Relaxed structures from a DFT study of interstitial Ta in InAs (F-43m)

They can include metastable forms and reference structures, such as a clean host or a free molecule. Learned potentials proposed many of the starting structures, and made any amorphous part.

A periodic cell (27 As, 27 In and 1 Ta atoms, net moment 1 μB), relaxed in DD-RSH-CAM:
55
Lattice="9.1235 0 -9.1235 0 9.1235 -9.1235 9.1235 9.1235 0" pbc="T T T"
As 13.806 13.613 -16.899
As 10.634 10.741 -16.644
As 16.713 16.791 -16.638
In 9.114 6.102 -15.164
In 12.144 9.151 -15.196
As 10.92 13.798 -13.843
As 13.572 16.624 -13.787
As 10.629 7.638 -13.657
As 13.804 10.513 -13.694
As 7.608 10.711 -13.669
As 16.776 13.603 -13.73
In 12.232 12.036 -12.314
In 15.335 15.22 -12.311
In 12.171 6.111 -12.151
In 9.111 9.161 -12.144
Ta 12.11 15.185 -11.924
In 9.607 14.274 -11.326
As 13.762 13.654 -10.829
As 10.632 4.574 -10.665
As 7.562 7.626 -10.675
As 13.701 7.67 -10.681
As 4.53 10.597 -10.662
As 10.615 10.738 -10.671
As 16.765 10.636 -10.564
As 7.396 13.469 -10.406
In 9.094 6.093 -9.165
In 12.154 9.197 -9.196
In 11.909 15.523 -9.204
In 6.116 3.073 -9.091
In 15.229 6.225 -9.121
In 6.01 9.083 -9.105
In 0.114 9.104 -9.037
In 9.076 12.04 -8.915
As 10.587 7.696 -7.707
As 10.593 13.807 -7.658
As 7.547 4.675 -7.583
As 4.485 7.591 -7.577
As 13.628 10.718 -7.621
As 7.586 10.455 -7.49
In 12.214 6.065 -6.492
In 6.037 0.114 -6.06
In 3.017 3.195 -6.134
In 6.078 12.121 -6.112
In 9.097 3.199 -6.048
In 6.16 6.279 -5.962
In 9.105 8.977 -5.911
As 10.666 10.708 -4.665
As 4.569 4.642 -4.583
As 7.911 7.341 -4.25
In 5.987 3.035 -3.078
In 6.289 9.038 -3.055
In 12.123 9.19 -3.089
In 9.15 12.1 -3.018
As 10.018 7.865 -2.169
In 3.009 3.02 -0.043

A periodic cell (27 As, 27 In and 1 Ta atoms, charge +2, net moment 3 μB), relaxed in DD-RSH-CAM:
55
Lattice="9.1235 0 -9.1235 0 9.1235 -9.1235 9.1235 9.1235 0" pbc="T T T"
As 13.736 13.657 -16.755
As 10.703 10.663 -16.704
As 16.744 16.695 -16.743
As 10.658 7.569 -13.695
As 7.628 10.629 -13.671
As 13.739 10.561 -13.738
As 16.756 13.638 -13.712
As 13.745 16.751 -13.695
As 10.739 13.65 -13.647
In 6.231 6.097 -12.214
In 9.131 9.069 -12.188
In 12.183 11.911 -12.174
Ta 12.18 15.2 -12.174
As 10.666 4.548 -10.66
As 13.701 7.571 -10.66
As 16.736 10.629 -10.691
As 13.633 13.639 -10.712
As 10.608 16.747 -10.667
As 7.632 7.589 -10.618
As 4.595 10.644 -10.625
As 10.617 10.56 -10.623
As 7.604 13.631 -10.649
In 6.106 15.195 -9.155
In 6.148 3.019 -9.114
In 9.166 6.059 -9.135
In 6.102 9.111 -9.124
In 12.191 9.074 -9.136
In 9.137 12.137 -9.132
In 9.092 0.1 -9.047
In 3.001 6.091 -9.042
As 13.661 10.663 -7.657
As 7.62 4.576 -7.614
As 4.581 7.59 -7.624
As 10.652 7.592 -7.609
As 7.619 10.624 -7.613
As 10.627 13.655 -7.606
In 6.151 0.098 -6.187
In 12.244 6.099 -6.198
In 3.057 3.049 -6.093
In 9.1 3.02 -6.116
In 0.014 6.072 -6.083
In 6.067 6.055 -6.097
In 3.044 9.071 -6.095
In 9.134 9.107 -6.099
In 6.101 12.14 -6.099
As 4.569 4.544 -4.571
As 7.598 7.585 -4.613
As 10.639 10.647 -4.608
In 3.054 0.128 -3.054
In 6.08 3.025 -3.066
In 3.059 6.064 -3.053
In 0.036 3.034 -3.045
In 9.004 6.089 -3.023
In 6.103 9.072 -3.044
In 3.059 3.052 -0.017

A periodic cell (27 As and 27 In atoms), relaxed in HSE06:
54
Lattice="9.1235 0 -9.1235 0 9.1235 -9.1235 9.1235 9.1235 0" pbc="T T T"
In 9.137 9.114 -18.221
As 10.66 10.631 -16.703
As 13.694 13.67 -16.691
As 16.737 16.708 -16.704
In 6.098 9.113 -15.181
In 12.176 9.112 -15.178
In 9.138 12.149 -15.183
In 12.167 15.196 -15.169
As 10.649 7.592 -13.659
As 7.611 10.638 -13.658
As 13.7 10.628 -13.662
As 10.65 13.666 -13.653
As 16.737 13.668 -13.663
As 13.7 16.716 -13.663
In 9.137 3.035 -12.138
In 6.09 6.071 -12.14
In 12.171 6.076 -12.136
In 3.044 9.102 -12.14
In 9.124 9.116 -12.139
In 15.215 9.114 -12.127
In 6.089 12.155 -12.131
In 12.171 12.152 -12.13
As 10.656 4.55 -10.613
As 7.607 7.592 -10.616
As 13.696 7.584 -10.613
As 4.564 10.623 -10.622
As 10.645 10.627 -10.616
As 16.738 10.637 -10.617
As 7.621 13.681 -10.63
As 13.697 13.672 -10.617
As 10.648 16.708 -10.615
In 6.093 3.034 -9.092
In 3.047 6.068 -9.096
In 9.132 6.079 -9.099
In 6.092 9.115 -9.095
In 12.173 9.112 -9.095
In 3.055 12.154 -9.098
In 9.133 12.158 -9.103
In 6.095 15.184 -9.094
As 7.615 4.55 -7.576
As 4.571 7.592 -7.579
As 10.651 7.596 -7.577
As 7.62 10.625 -7.575
As 13.692 10.629 -7.573
As 10.648 13.67 -7.578
In 3.053 3.031 -6.053
In 0.01 6.071 -6.06
In 6.09 6.069 -6.058
In 9.144 9.116 -6.054
In 6.101 12.144 -6.055
As 4.57 4.55 -4.531
As 7.606 7.598 -4.54
As 10.655 10.635 -4.534
In 9.123 6.095 -3.044

A periodic cell (27 As and 27 In atoms), relaxed in DD-RSH-CAM:
54
Lattice="9.1235 0 -9.1235 0 9.1235 -9.1235 9.1235 9.1235 0" pbc="T T T"
In 9.133 9.125 -18.214
In 12.171 12.162 -18.228
In 15.216 15.202 -18.219
As 10.653 10.647 -16.699
As 13.692 13.675 -16.701
As 16.732 16.721 -16.702
In 9.127 6.08 -15.18
In 6.089 9.132 -15.189
In 12.169 9.122 -15.181
In 9.123 12.169 -15.184
In 12.162 15.205 -15.181
As 10.643 7.603 -13.661
As 13.701 10.628 -13.661
As 7.601 10.652 -13.662
As 10.654 13.671 -13.658
As 16.731 13.67 -13.669
As 13.693 16.726 -13.675
In 6.083 6.079 -12.153
In 12.162 18.233 -12.152
In 9.137 3.038 -12.146
In 12.171 6.088 -12.139
In 9.115 9.126 -12.145
In 15.224 9.119 -12.129
In 6.077 12.166 -12.138
In 12.17 12.154 -12.135
In 9.15 15.2 -12.136
As 10.652 4.559 -10.624
As 7.596 7.599 -10.627
As 13.694 7.597 -10.616
As 4.554 10.631 -10.63
As 10.636 10.637 -10.622
As 16.741 10.646 -10.617
As 7.613 13.671 -10.616
As 13.693 13.681 -10.626
As 10.65 16.722 -10.609
In 6.091 3.046 -9.102
In 3.047 6.072 -9.097
In 9.127 6.085 -9.113
In 6.077 9.117 -9.105
In 12.171 9.127 -9.106
In 9.12 12.146 -9.09
As 7.609 4.566 -7.585
As 4.564 7.596 -7.579
As 10.648 7.602 -7.593
As 7.609 10.614 -7.573
As 13.687 10.647 -7.584
As 10.634 13.68 -7.585
In 3.043 3.049 -6.065
In 6.089 6.083 -6.054
In 9.137 9.105 -6.053
In 6.092 12.149 -6.064
As 4.561 4.56 -4.538
As 7.616 7.589 -4.527
As 10.652 10.64 -4.548
